Relaxed structures: Na2Li2TeSe3

Hydrostatic pressure was applied to Na2Li2TeSe3. The atoms and the lattice relaxed at each pressure.

Na2Li2TeSe3 (P3m1), at 0.5 GPa, relaxed in PBE (VASP):
{"group": "P3m1", "cell": {"a": 4.529, "c": 10.794}, "sites": [["Li", "1a", 0, 0, 0.494], ["Li", "1c", "2/3", "1/3", 0.7652], ["Na", "1a", 0, 0, 0.0022], ["Na", "1b", "1/3", "2/3", 0.252], ["Se", "1b", "1/3", "2/3", 0.8598], ["Se", "1c", "2/3", "1/3", 0.1401], ["Se", "1c", "2/3", "1/3", 0.3715], ["Te", "1b", "1/3", "2/3", 0.6152]]}

Na2Li2TeSe3 (P3m1), at 1 GPa, relaxed in PBE (VASP):
{"group": "P3m1", "cell": {"a": 4.5, "c": 10.736}, "sites": [["Li", "1a", 0, 0, 0.4932], ["Li", "1c", "2/3", "1/3", 0.7657], ["Na", "1a", 0, 0, 0.0021], ["Na", "1b", "1/3", "2/3", 0.2518], ["Se", "1b", "1/3", "2/3", 0.8607], ["Se", "1c", "2/3", "1/3", 0.1394], ["Se", "1c", "2/3", "1/3", 0.3721], ["Te", "1b", "1/3", "2/3", 0.6151]]}

Na2Li2TeSe3 (P3m1), at 1.5 GPa, relaxed in PBE (VASP):
{"group": "P3m1", "cell": {"a": 4.472, "c": 10.689}, "sites": [["Li", "1a", 0, 0, 0.4921], ["Li", "1c", "2/3", "1/3", 0.7662], ["Na", "1a", 0, 0, 0.0021], ["Na", "1b", "1/3", "2/3", 0.2516], ["Se", "1b", "1/3", "2/3", 0.8614], ["Se", "1c", "2/3", "1/3", 0.1389], ["Se", "1c", "2/3", "1/3", 0.3728], ["Te", "1b", "1/3", "2/3", 0.6149]]}
